Relaxed structures: MnFePdNi5

In MnFePdNi5, a fraction x of the Fe atoms was replaced by Co. Every composition used one cell of 16 atoms with 2 of these sites, and the atoms and the lattice relaxed.

MnCoPdNi5 (P4/mmm), spin-polarized, relaxed in PBEsol (VASP):
{"group": "P4/mmm", "cell": {"a": 3.57, "c": 7.072}, "sites": [["Co", "1b", 0, 0, 0.5], ["Mn", "1a", 0, 0, 0], ["Ni", "1d", 0.5, 0.5, 0.5], ["Ni", "4i", 0, 0.5, 0.2663], ["Pd", "1c", 0.5, 0.5, 0]]}
